Relaxed structures from a DFT study of Zr on Ga's site in GaN (P63mc)

They can include metastable forms, forms that only their symmetry keeps from distorting, and reference structures, such as a clean host or a free molecule. Many lattices were held, and may come from another functional.

A supercell with the defect (35 Ga, 36 N and 1 Zr atoms, charge +1), relaxed in r2SCAN:
72
Lattice="9.567 0 0 4.7835 8.2853 0 0 0 10.3854" pbc="T T T"
Ga 3.234 1.845 0.01
Ga 6.332 1.845 0.01
Ga 4.783 4.603 0.002
Ga 7.946 4.64 0.01
Ga 11.187 4.64 0.01
Ga 6.397 7.323 0.01
Ga 12.736 7.323 0.01
Ga 9.567 7.364 0.003
N 3.187 1.84 1.961
N 6.38 1.84 1.961
N 9.567 1.841 2.028
N 4.783 4.603 1.953
N 7.974 4.601 1.961
N 11.16 4.601 1.961
N 6.377 7.366 1.961
N 9.567 7.364 1.955
N 12.756 7.366 1.961
Ga 1.621 0.905 2.642
Ga 4.783 0.916 2.604
Ga 7.946 0.905 2.642
Ga 3.193 3.685 2.602
Ga 6.374 3.685 2.602
Ga 9.567 3.713 2.642
Ga 4.783 6.439 2.602
Ga 7.976 6.446 2.604
Ga 11.157 6.446 2.604
N 1.596 0.919 4.582
N 4.783 0.918 4.552
N 7.97 0.919 4.582
N 3.191 3.683 4.552
N 6.376 3.683 4.552
N 9.567 3.684 4.582
N 4.783 6.441 4.552
N 7.974 6.445 4.552
N 11.159 6.445 4.552
Ga 3.199 1.847 5.192
Ga 6.367 1.847 5.192
Ga 9.567 1.841 5.21
Ga 4.783 4.603 5.195
Ga 7.961 4.608 5.192
Ga 11.172 4.608 5.192
Ga 6.377 7.352 5.192
Ga 9.567 7.364 5.194
Ga 12.756 7.352 5.192
N 3.2 1.848 7.144
N 6.367 1.848 7.144
N 7.961 4.609 7.144
N 11.173 4.608 7.144
N 6.377 7.351 7.144
N 12.756 7.351 7.144
N 9.567 1.841 7.2
N 4.783 4.602 7.153
N 9.567 7.364 7.151
Ga 1.63 0.9 7.74
Ga 7.937 0.9 7.74
Ga 9.567 3.722 7.74
Ga 4.783 0.918 7.784
Ga 3.192 3.684 7.787
Ga 6.375 3.684 7.787
Ga 4.783 6.44 7.787
Ga 7.974 6.445 7.784
Ga 11.159 6.445 7.784
N 1.686 0.867 9.71
N 4.783 0.914 9.74
N 7.881 0.868 9.71
N 3.185 3.68 9.748
N 6.381 3.68 9.748
N 9.567 3.787 9.71
N 4.783 6.448 9.748
N 7.978 6.447 9.74
N 11.156 6.447 9.74
Zr 9.567 1.841 10.348

A supercell with the defect (95 Ga, 96 N and 1 Zr atoms, charge +1), relaxed in r2SCAN:
192
Lattice="12.756 0 0 6.378 11.047 0 0 0 15.5782" pbc="T T T"
Ga 3.251 1.845 0.006
Ga 6.378 1.845 0.003
Ga 9.506 1.845 0.006
Ga 4.791 4.608 0
Ga 7.967 4.607 0
Ga 11.13 4.655 0.005
Ga 14.385 4.654 0.005
Ga 6.379 7.358 0
Ga 9.565 7.364 0.003
Ga 12.757 7.373 0
Ga 15.948 7.363 0.003
Ga 8.002 10.073 0.006
Ga 11.169 10.123 0.001
Ga 14.344 10.123 0
Ga 17.511 10.072 0.006
N 3.19 1.84 1.957
N 6.377 1.842 1.957
N 9.565 1.84 1.957
N 12.755 1.84 2.016
N 4.783 4.602 1.955
N 7.973 4.602 1.955
N 11.161 4.603 1.957
N 14.351 4.603 1.957
N 6.378 7.365 1.955
N 9.566 7.363 1.957
N 12.756 7.363 1.955
N 15.946 7.363 1.957
N 7.973 10.125 1.957
N 11.16 10.126 1.956
N 14.351 10.126 1.955
N 17.538 10.124 1.957
Ga 1.624 0.903 2.634
Ga 4.79 0.917 2.605
Ga 7.965 0.917 2.604
Ga 11.131 0.902 2.635
Ga 3.193 3.684 2.605
Ga 6.378 3.683 2.6
Ga 9.562 3.684 2.605
Ga 12.756 3.716 2.634
Ga 4.784 6.443 2.6
Ga 7.971 6.443 2.6
Ga 11.16 6.451 2.605
Ga 14.351 6.45 2.604
Ga 6.378 9.2 2.605
Ga 9.573 9.201 2.605
Ga 12.756 9.205 2.599
Ga 15.939 9.2 2.605
N 1.599 0.919 4.57
N 4.784 0.921 4.556
N 7.974 0.921 4.556
N 11.159 0.919 4.57
N 3.189 3.682 4.557
N 6.379 3.683 4.552
N 9.569 3.682 4.557
N 12.757 3.687 4.57
N 4.785 6.444 4.552
N 7.973 6.445 4.552
N 11.162 6.444 4.556
N 14.351 6.444 4.556
N 6.379 9.208 4.557
N 9.568 9.206 4.556
N 12.757 9.206 4.551
N 15.946 9.206 4.556
Ga 3.195 1.843 5.206
Ga 6.379 1.843 5.196
Ga 9.562 1.843 5.206
Ga 12.757 1.841 5.204
Ga 4.786 4.604 5.195
Ga 7.972 4.604 5.195
Ga 11.158 4.607 5.206
Ga 14.356 4.607 5.206
Ga 6.379 7.363 5.195
Ga 9.567 7.364 5.196
Ga 12.757 7.367 5.196
Ga 15.947 7.364 5.196
Ga 7.974 10.121 5.206
Ga 11.164 10.126 5.196
Ga 14.35 10.126 5.196
Ga 17.539 10.121 5.206
N 6.377 1.842 7.149
N 4.783 4.603 7.148
N 7.971 4.603 7.148
N 6.377 7.363 7.148
N 9.566 7.364 7.149
N 12.755 7.365 7.149
N 15.945 7.364 7.149
N 11.161 10.126 7.149
N 14.349 10.126 7.149
N 3.188 1.84 7.158
N 9.567 1.84 7.158
N 12.755 1.841 7.157
N 11.162 4.602 7.158
N 14.349 4.602 7.158
N 7.972 10.127 7.158
N 17.539 10.127 7.158
Ga 1.593 0.921 7.797
Ga 4.785 0.919 7.788
Ga 7.969 0.919 7.788
Ga 11.162 0.921 7.797
Ga 3.192 3.684 7.789
Ga 6.377 3.683 7.788
Ga 9.563 3.684 7.789
Ga 12.755 3.681 7.797
Ga 4.783 6.443 7.788
Ga 7.971 6.443 7.788
Ga 11.161 6.447 7.788
Ga 14.35 6.447 7.788
Ga 6.377 9.202 7.789
Ga 9.569 9.204 7.788
Ga 12.755 9.205 7.788
Ga 15.941 9.204 7.788
N 4.786 0.92 9.743
N 7.97 0.92 9.743
N 3.193 3.685 9.744
N 6.379 3.684 9.744
N 9.564 3.685 9.744
N 4.785 6.445 9.744
N 7.973 6.445 9.744
N 11.162 6.448 9.743
N 14.351 6.448 9.743
N 6.379 9.203 9.744
N 9.57 9.205 9.743
N 12.756 9.207 9.744
N 15.943 9.205 9.743
N 1.593 0.923 9.76
N 11.164 0.922 9.76
N 12.756 3.681 9.76
Ga 3.198 1.846 10.373
Ga 6.378 1.844 10.379
Ga 9.559 1.846 10.373
Ga 12.756 1.842 10.397
Ga 4.787 4.605 10.382
Ga 7.97 4.605 10.382
Ga 11.155 4.609 10.373
Ga 14.358 4.609 10.373
Ga 6.379 7.362 10.382
Ga 9.566 7.365 10.379
Ga 12.757 7.367 10.381
Ga 15.947 7.365 10.379
Ga 7.974 10.118 10.373
Ga 11.163 10.127 10.381
Ga 14.349 10.127 10.381
Ga 17.539 10.118 10.373
N 3.202 1.847 12.332
N 6.377 1.844 12.336
N 9.552 1.846 12.332
N 4.784 4.604 12.341
N 7.97 4.604 12.341
N 11.149 4.611 12.332
N 14.361 4.611 12.332
N 6.377 7.362 12.341
N 9.564 7.363 12.337
N 12.755 7.365 12.339
N 15.946 7.363 12.336
N 7.974 10.112 12.332
N 11.161 10.126 12.339
N 14.349 10.126 12.339
N 17.536 10.111 12.332
N 12.755 1.84 12.396
Ga 1.633 0.898 12.931
Ga 11.12 0.897 12.93
Ga 12.756 3.727 12.931
Ga 4.792 0.918 12.973
Ga 7.962 0.918 12.973
Ga 3.194 3.685 12.975
Ga 6.377 3.683 12.977
Ga 9.561 3.685 12.974
Ga 4.783 6.444 12.978
Ga 7.971 6.444 12.977
Ga 11.158 6.453 12.973
Ga 14.352 6.453 12.973
Ga 6.377 9.199 12.974
Ga 9.573 9.198 12.974
Ga 12.755 9.205 12.977
Ga 15.937 9.198 12.973
N 1.694 0.867 14.904
N 4.804 0.915 14.932
N 7.952 0.915 14.931
N 11.062 0.863 14.904
N 3.189 3.682 14.937
N 6.379 3.682 14.936
N 9.571 3.681 14.937
N 12.759 3.795 14.904
N 4.784 6.445 14.936
N 7.974 6.445 14.936
N 11.157 6.465 14.932
N 14.356 6.465 14.932
N 6.379 9.21 14.938
N 9.583 9.192 14.932
N 12.756 9.206 14.934
N 15.93 9.191 14.931
Zr 12.754 1.839 15.529

A supercell with the defect (35 Ga, 36 N and 1 Zr atoms, charge +1), relaxed in HSE06 with r2SCAN's correction to the forces for the k-mesh:
72
Lattice="9.5511 0 0 4.7755 8.2715 0 0 0 10.3603" pbc="T T T"
Ga 3.232 1.844 0.007
Ga 6.324 1.844 0.007
Ga 4.778 4.598 0
Ga 7.935 4.636 0.007
Ga 11.171 4.635 0.007
Ga 6.389 7.313 0.007
Ga 12.717 7.313 0.007
Ga 9.553 7.355 0.001
N 4.773 4.593 1.948
N 9.548 7.35 1.949
N 3.18 1.835 1.955
N 6.366 1.835 1.955
N 9.549 1.835 2.017
N 7.958 4.592 1.955
N 11.139 4.592 1.955
N 6.364 7.352 1.954
N 12.732 7.351 1.955
Ga 1.617 0.901 2.632
Ga 4.773 0.912 2.595
Ga 7.93 0.901 2.631
Ga 3.185 3.677 2.593
Ga 6.361 3.677 2.593
Ga 9.549 3.705 2.631
Ga 4.773 6.426 2.593
Ga 7.961 6.434 2.595
Ga 11.136 6.434 2.595
N 4.778 0.919 4.54
N 3.188 3.68 4.54
N 6.368 3.68 4.54
N 4.778 6.433 4.54
N 7.964 6.437 4.54
N 11.144 6.437 4.54
N 1.597 0.92 4.569
N 7.96 0.92 4.569
N 9.554 3.681 4.568
Ga 3.196 1.847 5.177
Ga 6.359 1.847 5.177
Ga 9.553 1.84 5.192
Ga 4.778 4.597 5.18
Ga 7.951 4.603 5.177
Ga 11.156 4.603 5.177
Ga 6.369 7.342 5.177
Ga 12.737 7.342 5.177
Ga 9.553 7.355 5.179
N 3.192 1.842 7.125
N 6.354 1.842 7.125
N 4.773 4.593 7.134
N 7.946 4.599 7.125
N 11.151 4.599 7.125
N 6.364 7.338 7.125
N 9.548 7.35 7.132
N 12.732 7.338 7.125
N 9.548 1.836 7.181
Ga 1.625 0.897 7.717
Ga 7.922 0.897 7.717
Ga 9.549 3.715 7.717
Ga 4.773 0.915 7.762
Ga 3.184 3.676 7.766
Ga 6.362 3.676 7.766
Ga 4.773 6.428 7.765
Ga 7.959 6.432 7.762
Ga 11.138 6.432 7.762
N 1.683 0.87 9.687
N 4.778 0.915 9.716
N 7.874 0.87 9.687
N 3.183 3.677 9.724
N 6.374 3.677 9.724
N 9.554 3.78 9.687
N 4.778 6.44 9.724
N 7.967 6.439 9.716
N 11.14 6.439 9.716
Zr 9.554 1.84 10.318

A supercell with the defect (35 Ga, 36 N and 1 Zr atoms, charge +1), relaxed in PBEsol with r2SCAN's correction to the forces for the k-mesh:
72
Lattice="9.5416 0 0 4.7708 8.2633 0 0 0 10.3637" pbc="T T T"
Ga 3.227 1.844 0.009
Ga 6.319 1.844 0.009
Ga 4.774 4.593 0.001
Ga 7.928 4.63 0.009
Ga 11.161 4.629 0.009
Ga 6.382 7.307 0.009
Ga 9.545 7.348 0.002
Ga 12.707 7.306 0.009
N 4.768 4.588 1.947
N 9.539 7.342 1.949
N 3.176 1.833 1.954
N 6.36 1.833 1.954
N 9.538 1.834 2.019
N 7.949 4.587 1.954
N 11.128 4.587 1.954
N 6.358 7.344 1.954
N 12.72 7.344 1.954
Ga 1.614 0.9 2.632
Ga 4.768 0.911 2.597
Ga 7.922 0.9 2.632
Ga 3.182 3.673 2.596
Ga 6.354 3.673 2.596
Ga 9.539 3.701 2.632
Ga 4.768 6.42 2.596
Ga 7.953 6.427 2.597
Ga 11.125 6.427 2.597
N 4.774 0.919 4.54
N 3.186 3.676 4.54
N 6.362 3.676 4.54
N 4.774 6.427 4.54
N 7.957 6.431 4.54
N 11.133 6.431 4.54
N 1.595 0.919 4.569
N 7.952 0.919 4.569
N 9.545 3.678 4.569
Ga 3.193 1.845 5.179
Ga 6.353 1.845 5.18
Ga 9.544 1.839 5.195
Ga 4.774 4.593 5.183
Ga 7.943 4.599 5.18
Ga 11.145 4.599 5.18
Ga 6.363 7.336 5.18
Ga 9.544 7.348 5.183
Ga 12.725 7.335 5.179
N 3.188 1.84 7.126
N 6.347 1.841 7.126
N 4.768 4.588 7.135
N 7.937 4.594 7.127
N 11.14 4.594 7.126
N 6.358 7.33 7.127
N 9.539 7.342 7.134
N 12.72 7.329 7.126
N 9.538 1.833 7.179
Ga 1.622 0.896 7.721
Ga 7.914 0.896 7.721
Ga 9.539 3.709 7.722
Ga 4.768 0.914 7.766
Ga 3.181 3.672 7.769
Ga 6.355 3.672 7.77
Ga 4.768 6.421 7.769
Ga 7.951 6.426 7.766
Ga 11.127 6.426 7.766
N 1.684 0.869 9.687
N 4.774 0.915 9.718
N 7.862 0.868 9.687
N 3.181 3.674 9.725
N 6.367 3.674 9.726
N 9.545 3.779 9.687
N 4.774 6.433 9.725
N 7.96 6.433 9.718
N 11.129 6.432 9.718
Zr 9.543 1.838 10.324
